Crystal record: ZrTaC (C2/m)

This crystal was built from ZrTiC (C2/m) by replacing Ti by Ta.

Method
The DFT code relaxed the cell in r2SCAN, with the DFT code's soft PAW datasets, plane waves to 500 eV, Gaussian smearing of 0.1 eV. A copy was also relaxed with the hybrid HSE06.

Computing times, on virtual CPUs of a shared AMD EPYC server
Method | k-points | One run
r2SCAN | 13×13×7 | 2.6 min on 1 CPU
r2SCAN+SOC | 13×13×7 | 1.9 min on 4 CPUs
HSE06 | 11×11×6 | 60 s on 8 CPUs
One run is the wall time to compute the 6-atom cell from scratch, at fixed geometry with those k-points, plus any analysis of its bands, orbitals and charges, which differs between methods.

The formation energy's elemental references include diamond-cubic C. The plasma energy is the unscreened one, from the bands' slopes on the Fermi surface, which was sampled on a fine grid of its own, and not on the k-mesh. It is not the plasmon's energy, which is shifted by transitions between bands. Among metals that have been measured, Drude fits to optical data mostly come within 10% of such values for simple and noble metals. They are up to about 40% lower for transition metals and their compounds, and lower still for strongly correlated ones. The mean over directions is a root mean square. Spin-orbit coupling can matter with Ta: in tests on metals with 5d elements, it lowered the plasma energy by 5% typically and 17% at most. The product ρλ of resistivity and mean free path follows from the Fermi surface alone, which was sampled on a fine grid of its own, and not on the k-mesh. It assumes one mean free path λ for all electrons, and gives neither ρ nor λ by itself. The smaller it is, the less resistivity a thin film's or wire's surfaces add. As a guide to real films it is rough: among metals that have been measured, fits to resistivity against thickness match it for some, and are larger for most, at times tenfold. The mean over directions is a harmonic one. Spin-orbit coupling can matter with Ta: in tests on W and Pt, it raised ρλ by 10 to 25%. HSE06 tends to make a metal's bands too wide and its moments too large, so a GGA is often nearer to measurement.

Structure
The crystal is monoclinic, C2/m (No. 12), with a = 10.316 Å, b = 3.205 Å, c = 5.660 Å, β = 98.2°. Its sites are C 4i (0.7579, 0, 0.239); Ta 4i (0.3673, 0, 0.106); Zr 4i (0.1270, 0, 0.377).

Stability
At 0 K, PBEsol in a DFT program finds an imaginary vibration in a supercell of 192 atoms, which may only come from too few k-points.

Properties
Property | Method and value
Formation energy (eV/atom) | r2SCAN gives −0.659, HSE06 gives −0.678
Volume per atom (Å³) | r2SCAN gives 15.44, HSE06 gives 15.33
Drude plasma energy (mean over directions), in eV | r2SCAN gives 3.29
Resistivity times mean free path, ρλ (mean over directions), in 10⁻¹⁶ Ω m² | r2SCAN gives 17.1

It has no band gap in r2SCAN, and the states at the Fermi level are mainly Ta d and Zr d. It has none in HSE06 either.